Relaxed structures: NiSeO3

Biaxial strain was applied to NiSeO3 in the (001) plane. Positive strain is tensile. The atoms and the rest of the lattice relaxed, so that the only stress is the imposed one.

NiSeO3 (Pnma), spin-polarized, not the ground state, relaxed in HSE06:
{"group": "Pnma", "cell": {"a": 5.902, "b": 7.543, "c": 4.95}, "sites": [["Ni", "4a", 0, 0, 0], ["O", "4c", 0.0718, 0.25, 0.8217], ["O", "8d", 0.1828, 0.0765, 0.3627], ["Se", "4c", 0.0224, 0.25, 0.4809]]}

NiSeO3 (Pnma), spin-polarized, not the ground state, relaxed in PBEsol:
{"group": "Pnma", "cell": {"a": 5.842, "b": 7.38, "c": 4.919}, "sites": [["Ni", "4a", 0, 0, 0], ["O", "4c", 0.073, 0.25, 0.8281], ["O", "8d", 0.1832, 0.071, 0.3591], ["Se", "4c", 0.0143, 0.25, 0.4798]]}

NiSeO3 (Pnma), spin-polarized, not the ground state, relaxed in r2SCAN:
{"group": "Pnma", "cell": {"a": 5.896, "b": 7.515, "c": 4.932}, "sites": [["Ni", "4a", 0, 0, 0], ["O", "4c", 0.0714, 0.25, 0.8251], ["O", "8d", 0.1837, 0.0744, 0.3613], ["Se", "4c", 0.0212, 0.25, 0.48]]}

NiSeO3 (Pnma), -1.5% biaxial strain in the (001) plane, spin-polarized, not the ground state, relaxed in HSE06:
{"group": "Pnma", "cell": {"a": 5.814, "b": 7.431, "c": 5.006}, "sites": [["Ni", "4a", 0, 0, 0], ["O", "4c", 0.0713, 0.25, 0.8185], ["O", "8d", 0.1815, 0.0754, 0.3621], ["Se", "4c", 0.0175, 0.25, 0.4823]]}

NiSeO3 (Pnma), -1.5% biaxial strain in the (001) plane, spin-polarized, not the ground state, relaxed in PBEsol:
{"group": "Pnma", "cell": {"a": 5.754, "b": 7.269, "c": 4.978}, "sites": [["Ni", "4a", 0, 0, 0], ["O", "4c", 0.0721, 0.25, 0.8244], ["O", "8d", 0.1817, 0.0699, 0.3583], ["Se", "4c", 0.0085, 0.25, 0.481]]}

NiSeO3 (Pnma), -1.5% biaxial strain in the (001) plane, spin-polarized, not the ground state, relaxed in r2SCAN:
{"group": "Pnma", "cell": {"a": 5.807, "b": 7.402, "c": 4.991}, "sites": [["Ni", "4a", 0, 0, 0], ["O", "4c", 0.0707, 0.25, 0.8217], ["O", "8d", 0.1824, 0.0733, 0.3606], ["Se", "4c", 0.0162, 0.25, 0.4813]]}

NiSeO3 (Pnma), -3% biaxial strain in the (001) plane, spin-polarized, not the ground state, relaxed in HSE06:
{"group": "Pnma", "cell": {"a": 5.725, "b": 7.318, "c": 5.064}, "sites": [["Ni", "4a", 0, 0, 0], ["O", "4c", 0.0706, 0.25, 0.8151], ["O", "8d", 0.1801, 0.0744, 0.3615], ["Se", "4c", 0.0123, 0.25, 0.4835]]}

NiSeO3 (Pnma), -3% biaxial strain in the (001) plane, spin-polarized, not the ground state, relaxed in PBEsol:
{"group": "Pnma", "cell": {"a": 5.666, "b": 7.159, "c": 5.038}, "sites": [["Ni", "4a", 0, 0, 0], ["O", "4c", 0.071, 0.25, 0.8206], ["O", "8d", 0.1801, 0.0689, 0.3574], ["Se", "4c", 0.0023, 0.25, 0.4823]]}

NiSeO3 (Pnma), -3% biaxial strain in the (001) plane, spin-polarized, not the ground state, relaxed in r2SCAN:
{"group": "Pnma", "cell": {"a": 5.719, "b": 7.289, "c": 5.051}, "sites": [["Ni", "4a", 0, 0, 0], ["O", "4c", 0.0697, 0.25, 0.818], ["O", "8d", 0.1811, 0.0723, 0.3598], ["Se", "4c", 0.0109, 0.25, 0.4825]]}

NiSeO3 (Pnma), -4.5% biaxial strain in the (001) plane, spin-polarized, not the ground state, relaxed in HSE06:
{"group": "Pnma", "cell": {"a": 5.636, "b": 7.204, "c": 5.123}, "sites": [["Ni", "4a", 0, 0, 0], ["O", "4c", 0.0696, 0.25, 0.8115], ["O", "8d", 0.1787, 0.0733, 0.3608], ["Se", "4c", 0.007, 0.25, 0.4847]]}

NiSeO3 (Pnma), -4.5% biaxial strain in the (001) plane, spin-polarized, not the ground state, relaxed in PBEsol:
{"group": "Pnma", "cell": {"a": 5.579, "b": 7.048, "c": 5.101}, "sites": [["Ni", "4a", 0, 0, 0], ["O", "4c", 0.0696, 0.25, 0.8168], ["O", "8d", 0.1784, 0.0679, 0.3565], ["Se", "4c", 0.0042, 0.75, 0.5165]]}

NiSeO3 (Pnma), -4.5% biaxial strain in the (001) plane, spin-polarized, not the ground state, relaxed in r2SCAN:
{"group": "Pnma", "cell": {"a": 5.631, "b": 7.176, "c": 5.113}, "sites": [["Ni", "4a", 0, 0, 0], ["O", "4c", 0.0685, 0.25, 0.8142], ["O", "8d", 0.1796, 0.0714, 0.3589], ["Se", "4c", 0.0053, 0.25, 0.4837]]}

NiSeO3 (Pnma), -4.5% biaxial strain in the (001) plane, other dimensions held, spin-polarized, not the ground state, relaxed in HSE06:
{"group": "Pnma", "cell": {"a": 5.636, "b": 7.204, "c": 4.95}, "sites": [["Ni", "4a", 0, 0, 0], ["O", "4c", 0.0696, 0.25, 0.8182], ["O", "8d", 0.178, 0.0727, 0.3588], ["Se", "4c", 0.0058, 0.25, 0.4818]]}

NiSeO3 (Pnma), -4.5% biaxial strain in the (001) plane, other dimensions held, spin-polarized, not the ground state, relaxed in PBEsol:
{"group": "Pnma", "cell": {"a": 5.579, "b": 7.048, "c": 4.919}, "sites": [["Ni", "4a", 0, 0, 0], ["O", "4c", 0.0705, 0.25, 0.8232], ["O", "8d", 0.1785, 0.0674, 0.3555], ["Se", "4c", 0.0051, 0.75, 0.5198]]}

NiSeO3 (Pnma), -4.5% biaxial strain in the (001) plane, other dimensions held, spin-polarized, not the ground state, relaxed in r2SCAN:
{"group": "Pnma", "cell": {"a": 5.631, "b": 7.176, "c": 4.933}, "sites": [["Ni", "4a", 0, 0, 0], ["O", "4c", 0.0688, 0.25, 0.8212], ["O", "8d", 0.1792, 0.0707, 0.3576], ["Se", "4c", 0.0044, 0.25, 0.4807]]}
